Relaxed structures: CsKCl2

In CsKCl2 at 2 GPa, every Cl atom was replaced by F, Br or I. Each began in the structure of CsKCl2, and the atoms and the lattice relaxed at 2 GPa within its symmetry.

CsKCl2 (R-3m), at 2 GPa, relaxed in PBE (GPAW):
{"group": "R-3m", "cell": {"a": 4.552, "c": 22.772}, "sites": [["Cl", "6c", 0, 0, 0.2403], ["Cs", "3a", 0, 0, 0], ["K", "3b", 0, 0, 0.5]]}

CsKF2 (R-3m), at 2 GPa, relaxed in PBEsol (VASP):
{"group": "R-3m", "cell": {"a": 3.888, "c": 19.327}, "sites": [["Cs", "3a", 0, 0, 0], ["F", "6c", 0, 0, 0.2399], ["K", "3b", 0, 0, 0.5]]}

CsKF2 (R-3m), at 2 GPa, relaxed in PBE (GPAW):
{"group": "R-3m", "cell": {"a": 3.971, "c": 19.691}, "sites": [["Cs", "3a", 0, 0, 0], ["F", "6c", 0, 0, 0.2399], ["K", "3b", 0, 0, 0.5]]}

CsKBr2 (R-3m), at 2 GPa, relaxed in PBEsol (VASP):
{"group": "R-3m", "cell": {"a": 4.645, "c": 23.37}, "sites": [["Br", "6c", 0, 0, 0.2406], ["Cs", "3a", 0, 0, 0], ["K", "3b", 0, 0, 0.5]]}

CsKBr2 (R-3m), at 2 GPa, relaxed in PBE (GPAW):
{"group": "R-3m", "cell": {"a": 4.745, "c": 23.746}, "sites": [["Br", "6c", 0, 0, 0.2406], ["Cs", "3a", 0, 0, 0], ["K", "3b", 0, 0, 0.5]]}

CsKI2 (R-3m), at 2 GPa, relaxed in PBEsol (VASP):
{"group": "R-3m", "cell": {"a": 4.904, "c": 24.839}, "sites": [["Cs", "3a", 0, 0, 0], ["I", "6c", 0, 0, 0.241], ["K", "3b", 0, 0, 0.5]]}

CsKI2 (R-3m), at 2 GPa, relaxed in PBE (GPAW):
{"group": "R-3m", "cell": {"a": 5.014, "c": 25.209}, "sites": [["Cs", "3a", 0, 0, 0], ["I", "6c", 0, 0, 0.2411], ["K", "3b", 0, 0, 0.5]]}
